Relaxed structures: C8O4S2

In C8O4S2, every S atom was replaced by Se or Te. Each began in the structure of C8O4S2, and the atoms and the lattice relaxed within its symmetry.

C8O4S2 (Pca21), relaxed in r2SCAN+D3(BJ):
{"group": "Pca2_1", "cell": {"a": 13.959, "b": 5.987, "c": 9.45}, "sites": [["C", "4a", 0.0206, 0.5577, 0.9696], ["C", "4a", 0.0351, 0.1854, 0.3429], ["C", "4a", 0.0618, 0.7753, 0.9056], ["C", "4a", 0.0725, 0.3776, 0.4005], ["C", "4a", 0.1688, 0.2518, 0.7225], ["C", "4a", 0.1972, 0.0963, 0.2251], ["C", "4a", 0.2088, 0.0353, 0.656], ["C", "4a", 0.2343, 0.2878, 0.2837], ["O", "4a", 0.05, 0.408, 0.0411], ["O", "4a", 0.0931, 0.3474, 0.7247], ["O", "4a", 0.1372, 0.8715, 0.908], ["O", "4a", 0.1776, 0.8872, 0.5848], ["S", "4a", 0.0849, 0.98, 0.2386], ["S", "4a", 0.1865, 0.4893, 0.3927]]}

C8O4S2 (Pca21), relaxed in rVV10:
{"group": "Pca2_1", "cell": {"a": 13.974, "b": 5.928, "c": 9.439}, "sites": [["C", "4a", 0.0177, 0.5474, 0.969], ["C", "4a", 0.0368, 0.1875, 0.344], ["C", "4a", 0.06, 0.7684, 0.9068], ["C", "4a", 0.0753, 0.383, 0.4002], ["C", "4a", 0.1658, 0.2457, 0.7214], ["C", "4a", 0.1992, 0.0915, 0.2248], ["C", "4a", 0.2068, 0.0261, 0.6562], ["C", "4a", 0.2374, 0.2863, 0.2824], ["O", "4a", 0.047, 0.3922, 0.0397], ["O", "4a", 0.0886, 0.3404, 0.7235], ["O", "4a", 0.1369, 0.8636, 0.9105], ["O", "4a", 0.1756, 0.8727, 0.5857], ["S", "4a", 0.0859, 0.9749, 0.24], ["S", "4a", 0.1908, 0.4941, 0.3918]]}

C8O4Se2 (Pca21), relaxed in rVV10:
{"group": "Pca2_1", "cell": {"a": 14.519, "b": 6.038, "c": 9.507}, "sites": [["C", "4a", 0.0004, 0.5339, 0.9691], ["C", "4a", 0.0454, 0.7377, 0.8979], ["C", "4a", 0.048, 0.2054, 0.342], ["C", "4a", 0.0887, 0.3885, 0.4041], ["C", "4a", 0.1511, 0.2164, 0.7296], ["C", "4a", 0.1961, 0.0155, 0.6554], ["C", "4a", 0.2155, 0.0848, 0.2255], ["C", "4a", 0.2436, 0.2661, 0.7893], ["O", "4a", 0.0265, 0.3858, 0.0447], ["O", "4a", 0.0745, 0.298, 0.7353], ["O", "4a", 0.1226, 0.8158, 0.8937], ["O", "4a", 0.1708, 0.8733, 0.574], ["Se", "4a", 0.0944, 0.972, 0.2291], ["Se", "4a", 0.212, 0.497, 0.406]]}

C8O4Te2 (Pca21), relaxed in rVV10:
{"group": "Pca2_1", "cell": {"a": 15.445, "b": 6.108, "c": 9.416}, "sites": [["C", "4a", 0.0163, 0.6961, 0.8888], ["C", "4a", 0.0284, 0.4854, 0.4761], ["C", "4a", 0.0711, 0.2408, 0.3356], ["C", "4a", 0.1124, 0.4084, 0.4095], ["C", "4a", 0.1282, 0.1803, 0.7408], ["C", "4a", 0.1774, 0.0066, 0.6527], ["C", "4a", 0.2145, 0.2489, 0.7978], ["C", "4a", 0.2418, 0.086, 0.2224], ["O", "4a", 0.0049, 0.6158, 0.5646], ["O", "4a", 0.0533, 0.2401, 0.7536], ["O", "4a", 0.0906, 0.7608, 0.8755], ["O", "4a", 0.1594, 0.8778, 0.5582], ["Te", "4a", 0.113, 0.9909, 0.1998], ["Te", "4a", 0.2425, 0.5165, 0.4202]]}

C8O4Se2 (Pca21), held on the lattice of C8O4S2, relaxed in r2SCAN+D3(BJ):
{"group": "Pca2_1", "cell": {"a": 13.941, "b": 5.987, "c": 9.46}, "sites": [["C", "4a", 0.023, 0.5549, 0.9716], ["C", "4a", 0.0326, 0.1907, 0.3437], ["C", "4a", 0.0646, 0.7673, 0.903], ["C", "4a", 0.0706, 0.3792, 0.4055], ["C", "4a", 0.1606, 0.2483, 0.7239], ["C", "4a", 0.2004, 0.0363, 0.6529], ["C", "4a", 0.2053, 0.0954, 0.2205], ["C", "4a", 0.2427, 0.2829, 0.2839], ["O", "4a", 0.0533, 0.4078, 0.0447], ["O", "4a", 0.0843, 0.3426, 0.7295], ["O", "4a", 0.1414, 0.8591, 0.9018], ["O", "4a", 0.1681, 0.8907, 0.5802], ["Se", "4a", 0.084, 0.967, 0.2298], ["Se", "4a", 0.1944, 0.5004, 0.4048]]}

C8O4Se2 (Pca21), held on the lattice of C8O4S2, relaxed in rVV10:
{"group": "Pca2_1", "cell": {"a": 13.974, "b": 5.93, "c": 9.437}, "sites": [["C", "4a", 0.0191, 0.5469, 0.9718], ["C", "4a", 0.0354, 0.1927, 0.3443], ["C", "4a", 0.0615, 0.761, 0.9032], ["C", "4a", 0.0744, 0.3836, 0.4063], ["C", "4a", 0.1562, 0.2427, 0.7238], ["C", "4a", 0.1969, 0.0296, 0.652], ["C", "4a", 0.209, 0.0917, 0.2192], ["C", "4a", 0.2473, 0.2812, 0.2834], ["O", "4a", 0.0498, 0.396, 0.0453], ["O", "4a", 0.0785, 0.3354, 0.7306], ["O", "4a", 0.1399, 0.851, 0.9022], ["O", "4a", 0.164, 0.8807, 0.5785], ["Se", "4a", 0.0861, 0.9618, 0.2288], ["Se", "4a", 0.2001, 0.5057, 0.4064]]}
